Relaxed structures: Mg4SnSiO8

In Mg4SnSiO8, a fraction x of the Mg atoms was replaced by Zn. Every composition used one cell of 14 atoms with 4 of these sites, and the atoms and the lattice relaxed.

Mg4SnSiO8 (F-43m), relaxed in r2SCAN+D3(BJ)-ATM (our DFT code):
{"group": "F-43m", "cell": {"a": 8.324}, "sites": [["Mg", "16e", 0.126, 0.126, 0.626], ["O", "16e", 0.1331, 0.1331, 0.3669], ["O", "16e", 0.134, 0.134, 0.866], ["Si", "4c", 0.25, 0.25, 0.25], ["Sn", "4a", 0, 0, 0]]}

Mg4SnSiO8 (F-43m), relaxed in vdW-DF-cx (SIESTA):
{"group": "F-43m", "cell": {"a": 8.439}, "sites": [["Mg", "16e", 0.1258, 0.1258, 0.6258], ["O", "16e", 0.1325, 0.1325, 0.3675], ["O", "16e", 0.1348, 0.1348, 0.8652], ["Si", "4c", 0.25, 0.25, 0.25], ["Sn", "4a", 0, 0, 0]]}

Mg3ZnSnSiO8 (R3m), relaxed in PBEsol (our DFT code):
{"group": "R3m", "cell": {"a": 5.943, "c": 14.392}, "sites": [["Mg", "9b", 0.0015, 0.5008, 0.8745], ["O", "3a", 0, 0, 0.1342], ["O", "3a", 0, 0, 0.6323], ["O", "9b", 0.1783, 0.3566, 0.9549], ["O", "9b", 0.1791, 0.3582, 0.4572], ["Si", "3a", 0, 0, 0.7498], ["Sn", "3a", 0, 0, 0.9996], ["Zn", "3a", 0, 0, 0.3744]]}

Mg3ZnSnSiO8 (R3m), relaxed in r2SCAN+D3(BJ)-ATM (our DFT code):
{"group": "R3m", "cell": {"a": 5.919, "c": 14.354}, "sites": [["Mg", "9b", 0.002, 0.501, 0.8747], ["O", "3a", 0, 0, 0.134], ["O", "3a", 0, 0, 0.6327], ["O", "9b", 0.178, 0.356, 0.9547], ["O", "9b", 0.1793, 0.3585, 0.4571], ["Si", "3a", 0, 0, 0.7499], ["Sn", "3a", 0, 0, 0.9996], ["Zn", "3a", 0, 0, 0.3744]]}

Mg2Zn2SnSiO8 (Imm2), relaxed in r2SCAN (our DFT code):
{"group": "Imm2", "cell": {"a": 5.891, "b": 5.959, "c": 8.383}, "sites": [["Mg", "4d", 0, 0.2512, 0.3755], ["O", "4c", 0.2318, 0.5, 0.3675], ["O", "4c", 0.2352, 0.5, 0.8637], ["O", "4d", 0, 0.2665, 0.1344], ["O", "4d", 0, 0.2716, 0.6319], ["Si", "2b", 0, 0.5, 0.7501], ["Sn", "2a", 0, 0, 0.001], ["Zn", "4c", 0.2494, 0, 0.6265]]}

Mg2Zn2SnSiO8 (Imm2), relaxed in r2SCAN+D3(BJ)-ATM (our DFT code):
{"group": "Imm2", "cell": {"a": 5.877, "b": 5.945, "c": 8.364}, "sites": [["Mg", "4d", 0, 0.251, 0.3755], ["O", "4c", 0.2316, 0.5, 0.3675], ["O", "4c", 0.2355, 0.5, 0.8638], ["O", "4d", 0, 0.2666, 0.1345], ["O", "4d", 0, 0.2714, 0.6318], ["Si", "2b", 0, 0.5, 0.7501], ["Sn", "2a", 0, 0, 0.0011], ["Zn", "4c", 0.2491, 0, 0.6263]]}

Mg2Zn2SnSiO8 (Imm2), relaxed in vdW-DF-cx (SIESTA):
{"group": "Imm2", "cell": {"a": 5.945, "b": 6.01, "c": 8.455}, "sites": [["Mg", "4d", 0, 0.2504, 0.376], ["O", "4c", 0.2295, 0.5, 0.3661], ["O", "4c", 0.2372, 0.5, 0.8646], ["O", "4d", 0, 0.2691, 0.1353], ["O", "4d", 0, 0.2697, 0.6311], ["Si", "2b", 0, 0.5, 0.7507], ["Sn", "2a", 0, 0, 0.0006], ["Zn", "4c", 0.2491, 0, 0.6262]]}

MgZn3SnSiO8 (R3m), relaxed in PBEsol (our DFT code):
{"group": "R3m", "cell": {"a": 5.925, "c": 14.614}, "sites": [["Mg", "3a", 0, 0, 0.6244], ["O", "3a", 0, 0, 0.3657], ["O", "3a", 0, 0, 0.8658], ["O", "9b", 0.0219, 0.5109, 0.8798], ["O", "9b", 0.0239, 0.512, 0.3774], ["Si", "3a", 0, 0, 0.2499], ["Sn", "3a", 0, 0, 0.9995], ["Zn", "9b", 0.0017, 0.5009, 0.1244]]}

MgZn3SnSiO8 (R3m), relaxed in r2SCAN+D3(BJ)-ATM (our DFT code):
{"group": "R3m", "cell": {"a": 5.91, "c": 14.578}, "sites": [["Mg", "3a", 0, 0, 0.6248], ["O", "3a", 0, 0, 0.3652], ["O", "3a", 0, 0, 0.8662], ["O", "9b", 0.0228, 0.5114, 0.8798], ["O", "9b", 0.0233, 0.5116, 0.3772], ["Si", "3a", 0, 0, 0.2499], ["Sn", "3a", 0, 0, 0.9995], ["Zn", "9b", 0.0014, 0.5007, 0.1244]]}

Zn4SnSiO8 (F-43m), relaxed in r2SCAN+D3(BJ)-ATM (our DFT code):
{"group": "F-43m", "cell": {"a": 8.393}, "sites": [["O", "16e", 0.1335, 0.1335, 0.8665], ["O", "16e", 0.1347, 0.1347, 0.3653], ["Si", "4c", 0.25, 0.25, 0.25], ["Sn", "4a", 0, 0, 0], ["Zn", "16e", 0.1244, 0.1244, 0.6244]]}

Zn4SnSiO8 (F-43m), relaxed in vdW-DF-cx (SIESTA):
{"group": "F-43m", "cell": {"a": 8.467}, "sites": [["O", "16e", 0.1336, 0.1336, 0.3664], ["O", "16e", 0.1349, 0.1349, 0.8651], ["Si", "4c", 0.25, 0.25, 0.25], ["Sn", "4a", 0, 0, 0], ["Zn", "16e", 0.1242, 0.1242, 0.6242]]}
